Crystal record: Mo3Co2Ni (P-6m2)

Mo3Co2Ni was modelled from Mo3Ru2Ni (P-6m2; itself made from Ru by substitution) by replacing Ru by Co.

How was it computed?
Our DFT code relaxed the cell in r2SCAN, with our DFT code's soft PAW datasets, plane waves to 500 eV, Gaussian smearing of 0.1 eV. A copy was also relaxed with the hybrid HSE06 (our DFT code) and PBEsol (our DFT code).

Computing times, on virtual CPUs of a shared AMD EPYC server
Method | k-points | One run
r2SCAN (our DFT code) | 15×15×3 | 2.1 min on 1 CPU
PBEsol (our DFT code) | 15×15×3 | 63 s on 1 CPU
r2SCAN (Quantum ESPRESSO) | 15×15×3 | not given
OFR2 (VASP) | 15×15×3 | not given
HSE06 (our DFT code) | 12×12×3 | 82 s on 8 CPUs
PBEsol+DMFT (w2dynamics) | 24×24×4 | not given
One run is the wall time to compute the 6-atom cell from scratch, at fixed geometry with those k-points, plus any analysis of its bands, orbitals and charges, which differs between methods. DMFT's k-points and times are for primitive cells, which can have fewer atoms, and one run covers its bands and all the iterations of its loop.

A machine-learned potential finds that this structure, once disturbed, distorts and gains at least 165 meV per atom. r2SCAN tends to overstate a metal's moments. HSE06 tends to make a metal's bands too wide and its moments too large, so a GGA is often nearer to measurement. The density of states is a broadened average over interpolated bands, and can be 20% or more from the value at the Fermi level itself. Bulk Mo3Co2Ni was computed with parallel spins. At its relaxed geometry under PBEsol, one antiparallel start ends within 15 meV per magnetic atom, so the true order is left open. That test may not hold for r2SCAN, which finds much larger moments.

Where are the atoms?
The crystal is hexagonal, P-6m2 (No. 187), with a = 2.668 Å, c = 12.778 Å. Its sites are Ni 1e (2/3, 1/3, 0); Mo 2h (1/3, 2/3, 0.1669), 1d (1/3, 2/3, 1/2); Co 2i (2/3, 1/3, 0.3336).

What does the calculation predict?
Formation energy (eV/atom): r2SCAN gives 0.298, PBEsol gives 0.166
Spin moment per atom (μB): r2SCAN gives 0.33, HSE06 gives 0.52, PBEsol gives 0.13
Volume per atom (Å³): r2SCAN gives 13.13, PBEsol gives 12.83
Bulk modulus (GPa): PBEsol gives 255
Density of states at E_F (states/eV per atom): r2SCAN gives 0.99, HSE06 gives 0.57, PBEsol gives 1.04

It has no band gap in r2SCAN, and the states at the Fermi level are mainly Mo d and Co d. It has none in HSE06 either. Dynamical mean-field theory (PBEsol+DMFT in w2dynamics; U = 7.3 eV and J = 0.88 eV on Co d; U = 3.2 eV and J = 0.53 eV on Mo d; U = 8.5 eV and J = 0.93 eV on Ni d) describes the paramagnet at 600 K. Such results depend on U and J. The paramagnet is a Fermi liquid. It has a mass enhancement of 1.5 and no large unscreened d moment.

What is known of its stability?
At 0 K, r2SCAN finds no imaginary vibration at the zone centre. In r2SCAN it is unstable against its elements.